Relaxed structures: Ga2PAs

In Ga2PAs, every Ga atom was replaced by Al or In. Each began in the structure of Ga2PAs, and the atoms and the lattice relaxed within its symmetry.

Ga2PAs (P-4m2), relaxed in LDA (GPAW):
{"group": "P-4m2", "cell": {"a": 3.915, "c": 11.044}, "sites": [["As", "2g", 0, 0.5, 0.1291], ["Ga", "1b", 0.5, 0.5, 0], ["Ga", "1c", 0.5, 0.5, 0.5], ["Ga", "2e", 0, 0, 0.2583], ["P", "2g", 0, 0.5, 0.6209]]}

Al2PAs (P-4m2), relaxed in LDA (GPAW):
{"group": "P-4m2", "cell": {"a": 3.917, "c": 11.053}, "sites": [["Al", "1b", 0.5, 0.5, 0], ["Al", "1c", 0.5, 0.5, 0.5], ["Al", "2e", 0, 0, 0.2588], ["As", "2g", 0, 0.5, 0.1294], ["P", "2g", 0, 0.5, 0.6205]]}

Al2PAs (P-4m2), held on the lattice of Ga2PAs, relaxed in PBEsol (our DFT code):
{"group": "P-4m2", "cell": {"a": 3.926, "c": 11.076}, "sites": [["Al", "1b", 0.5, 0.5, 0], ["Al", "1c", 0.5, 0.5, 0.5], ["Al", "2e", 0, 0, 0.259], ["As", "2g", 0, 0.5, 0.1295], ["P", "2g", 0, 0.5, 0.6205]]}

Al2PAs (P-4m2), held on the lattice of Ga2PAs, relaxed in LDA (GPAW):
{"group": "P-4m2", "cell": {"a": 3.915, "c": 11.044}, "sites": [["Al", "1b", 0.5, 0.5, 0], ["Al", "1c", 0.5, 0.5, 0.5], ["Al", "2e", 0, 0, 0.2588], ["As", "2g", 0, 0.5, 0.1294], ["P", "2g", 0, 0.5, 0.6205]]}
